Relaxed structures: Ta3Al5

Biaxial strain was applied to Ta3Al5 in the (001) plane. Positive strain is tensile. The atoms and the rest of the lattice relaxed, so that the only stress is the imposed one.

Ta3Al5 (Pmmm), -2% biaxial strain in the (001) plane, relaxed in PBE (GPAW):
{"group": "Pmmm", "cell": {"a": 3.799, "b": 3.996, "c": 8.458}, "sites": [["Al", "1a", 0, 0, 0], ["Al", "1c", 0, 0, 0.5], ["Al", "1h", 0.5, 0.5, 0.5], ["Al", "2s", 0.5, 0, 0.2405], ["Ta", "1f", 0.5, 0.5, 0], ["Ta", "2r", 0, 0.5, 0.2686]]}

Ta3Al5 (Pmmm), -1% biaxial strain in the (001) plane, relaxed in PBE (GPAW):
{"group": "Pmmm", "cell": {"a": 3.838, "b": 4.036, "c": 8.384}, "sites": [["Al", "1a", 0, 0, 0], ["Al", "1c", 0, 0, 0.5], ["Al", "1h", 0.5, 0.5, 0.5], ["Al", "2s", 0.5, 0, 0.2409], ["Ta", "1f", 0.5, 0.5, 0], ["Ta", "2r", 0, 0.5, 0.2679]]}

Ta3Al5 (Pmmm), +1% biaxial strain in the (001) plane, relaxed in PBE (GPAW):
{"group": "Pmmm", "cell": {"a": 3.915, "b": 4.118, "c": 8.232}, "sites": [["Al", "1a", 0, 0, 0], ["Al", "1c", 0, 0, 0.5], ["Al", "1h", 0.5, 0.5, 0.5], ["Al", "2s", 0.5, 0, 0.2414], ["Ta", "1f", 0.5, 0.5, 0], ["Ta", "2r", 0, 0.5, 0.2664]]}

Ta3Al5 (Pmmm), +2% biaxial strain in the (001) plane, relaxed in PBE (GPAW):
{"group": "Pmmm", "cell": {"a": 3.954, "b": 4.159, "c": 8.147}, "sites": [["Al", "1a", 0, 0, 0], ["Al", "1c", 0, 0, 0.5], ["Al", "1h", 0.5, 0.5, 0.5], ["Al", "2s", 0.5, 0, 0.2416], ["Ta", "1f", 0.5, 0.5, 0], ["Ta", "2r", 0, 0.5, 0.2653]]}

Ta3Al5 (Pmmm), +2% biaxial strain in the (001) plane, other dimensions held, relaxed in PBE (GPAW):
{"group": "Pmmm", "cell": {"a": 3.954, "b": 4.159, "c": 8.31}, "sites": [["Al", "1a", 0, 0, 0], ["Al", "1c", 0, 0, 0.5], ["Al", "1h", 0.5, 0.5, 0.5], ["Al", "2s", 0.5, 0, 0.2402], ["Ta", "1f", 0.5, 0.5, 0], ["Ta", "2r", 0, 0.5, 0.2661]]}
